Crystal record: PbHg5S6 (Pm)

This crystal was derived from CdHg5Te6 (Pm; itself made from HgTe by substitution) by replacing Te by S, then replacing Cd by Pb.

Our DFT code relaxed the cell in PBE, with our DFT code's soft PAW datasets, plane waves to 420 eV, Gaussian smearing of 0.02 eV. That geometry also served for the hybrid HSE03 (our DFT code). A copy was also relaxed with the machine-learned potential SevenNet-l3i5+D3(BJ).

Computing times, on virtual CPUs of a shared Intel Xeon (Granite Rapids) server
Method | k-points | One run
PBE (our DFT code) | 4×6×3 | 3.5 min on 1 CPU
r2SCAN (our DFT code) | 4×6×3 | 1.9 min on 1 CPU
HSE03 (our DFT code) | 2×3×2 | 3.7 min on 2 CPUs
SevenNet-l3i5+D3(BJ) | n/a | under 1 s on 1 CPU
One run is the wall time to compute the 12-atom cell from scratch, at fixed geometry with those k-points, plus any analysis of its bands, orbitals and charges, which differs between methods.

A machine-learned potential finds that this structure, once disturbed, distorts and gains at least 14 meV per atom. Spin-orbit coupling is left out of the properties listed below, though the crystal holds Hg and Pb. The formation energy's elemental references include the S8 molecule.

Monoclinic, Pm (No. 6), with a = 7.324 Å, b = 4.285 Å, c = 10.762 Å, β = 91.0°
Pb 1b (0.855, 1/2, 0.3399)
S 1a (0.023, 0, 0.2212), 1b (0.174, 1/2, 0.9056), 1a (0.324, 0, 0.5781), 1b (0.497, 1/2, 0.2480), 1a (0.659, 0, 0.9264), 1b (0.814, 1/2, 0.6131)
Hg 1a (0.006, 0, 0.9773), 1b (0.159, 1/2, 0.6623), 1a (0.338, 0, 0.3364), 1b (0.499, 1/2, 0.0070), 1a (0.652, 0, 0.6847)

Method | Band gap (eV) | Formation energy (eV/atom) | Volume per atom (Å³) | Harmonic-mean electron mass (m_e)
PBE | 0.31 | −0.177 | 28.15 | 0.218
HSE03 | 0.76 | n/a | n/a | n/a
SevenNet-l3i5+D3(BJ) | n/a | −0.238 | 26.35 | n/a

In PBE the gap is indirect; the valence edge is mainly S p; the conduction edge is mainly S p and Hg s. Local-orbital PBE+D3(BJ) in the program SIESTA disagrees on the formation energy, giving −0.373 eV/atom.

At 0 K, SevenNet-l3i5+D3(BJ) finds a vibration that is very soft or unstable.